LiBiO3 (R3c)

LiBiO3 was modelled from LiNbO3 (R-3c) by relaxing it anew from a structure of space group Cc, then replacing Nb by Bi.

Method
We optimised the atoms and lattice with plane-wave PBEsol in VASP, keeping the symmetry. We then ran G0W0@PBE (VASP) on the result. For comparison we relaxed it with the machine-learned potential MACE-MPA-0.

Computing times, on virtual CPUs of a shared server
Method | k-points | One run
PBEsol (VASP) | 6×6×6 | not given
SCAN (GPAW) | 6×6×6 | 13 min on 4 CPUs
HSE06@PBE (GPAW) | 3×3×3 | 3.6 min on 2 CPUs
G0W0@PBE (VASP) | 3×3×3 | not given
MACE-MPA-0 | n/a | under 1 s on 1 CPU
One run is the wall time to compute the 10-atom cell from scratch, at fixed geometry with those k-points, plus any analysis of its bands, orbitals and charges, which differs between methods.

The G0W0@PBE k-mesh misses a band edge, which was reached by a step of 0.08 eV along the PBEsol bands. Spin-orbit coupling is left out of the properties listed below, though the crystal holds Bi. In PBEsol, the valence edge lies off the points of symmetry and was only roughly located, which at times puts the hole mass 10% or more off.

Structure
The crystal is trigonal (R3c). Its primitive cell in POSCAR format:
LiBiO3
1.0
4.6103 -2.6618 -0.0003
4.6103 2.6618 -0.0003
-3.0733 0 4.742
Li O Bi
2 6 2
Direct
0.7967 0.2967 0.8904
0.2967 0.7967 0.3904
0.6032 0.4107 0.2236
0.9107 0.7094 0.2236
0.2094 0.1032 0.2236
0.7094 0.9107 0.7236
0.1032 0.2094 0.7236
0.4107 0.6032 0.7236
0.5086 0.0086 0.026
0.0086 0.5086 0.526

Li has 6 O at 2.01 to 2.26 Å; Bi has 6 O at 2.09 to 2.16 Å.

Stability
At 0 K, PBEsol finds no imaginary vibration at the zone centre.

Properties
Band gap (eV): PBEsol gives 0.81, G0W0@PBE gives 1.57
Formation energy (eV/atom): PBEsol gives −1.309, MACE-MPA-0 gives −1.356
Volume per atom (Å³): PBEsol gives 11.64, MACE-MPA-0 gives 12.11
Bulk modulus (GPa): PBEsol gives 97, MACE-MPA-0 gives 80
Harmonic-mean electron mass (m_e): PBEsol gives 0.492
Harmonic-mean hole mass (m_e): PBEsol gives 1.97

In PBEsol the gap is indirect; the valence edge is mainly O p; the conduction edge is mainly O p.